ZrMn6GaSn5 (P-6m2)

The starting structure is Materials Project mp-1215316.

VASP relaxed the atoms and the lattice in PBE, with PBE PAW potentials (Mn_pv, Ga_d, Zr_sv, Sn_d), a 520 eV cutoff, Gaussian smearing of 0.1 eV and 6×6×3 k-points along the computed cell's own vectors. The spins are collinear and spin–orbit coupling is left out, so no moment has an orbital part. An atom's moment is the part within a sphere round it, so the atoms' moments needn't add up to the cell's. In a test, such moments on V to Ni lay typically 0.2 to 0.4 μB from measured ordered moments. In a test, a search of spin orders like the one below ended with antiparallel spins for three in four known antiferromagnets, and with parallel ones for seven in eight ferromagnets.

Computing times, on virtual CPUs of a shared server
Method | k-points | Work | Runs | Total CPU time
PBE (VASP) | 6×6×3 | 1 cell of 13 atoms, relaxed | 5 | 4.9 h
A total includes any relaxation, mostly from another method's geometry, and further runs for band edges, spin states, other properties or references, whose cells and meshes can differ.

The PBE formation energy is against the pure elements, each relaxed by the same method, and has no fitted corrections. In a test on known compounds, such values lay typically 0.05 eV per atom from measured enthalpies, and over 0.18 in one case of ten. It doesn't show whether the crystal is stable against other compounds.

The crystal is hexagonal (P-6m2). Its 13-atom cell in fractional coordinates:
a, b, c = 5.343, 5.343, 8.88 Å; α, β, γ = 90°, 90°, 120°
Mn 0.9935 0.4968 0.7419
Mn 0.5032 0.4968 0.7419
Mn 0.5032 0.0065 0.7419
Mn 0.9935 0.4968 0.2581
Mn 0.5032 0.4968 0.2581
Mn 0.5032 0.0065 0.2581
Ga 0.6667 0.3333 0.5
Zr 0 0 0.5
Sn 0 0 0.8275
Sn 0 0 0.1725
Sn 0.3333 0.6667 0
Sn 0.6667 0.3333 0
Sn 0.3333 0.6667 0.5

Spin moments in μB, in the same order of atoms:
PBE: 2.34 2.34 2.34 2.34 2.34 2.34 −0.11 −0.41 −0.12 −0.12 −0.12 −0.12 −0.11

Property | Method and value
Net spin moment of the 13-atom cell | PBE gives 12.84 μB
Formation energy | PBE gives −0.118 eV/atom
Volume | PBE gives 16.89 Å³ per atom

In PBE the state given has antiparallel spins that don't cancel, and no gap or one of under 0.1 eV. Its spins started with sizes of 4 μB on Mn. The crystal was first relaxed from a start with parallel spins, and two other patterns of signs were then tried at that geometry. The first state is the one given. The nearest other had antiparallel spins that cancel, and lay 44 meV per atom of Mn above it. An order that wasn't tried may lie lower. The relaxation kept the symmetry of the atoms and their starting spins. Any distortions of under 0.02 Å were then averaged out.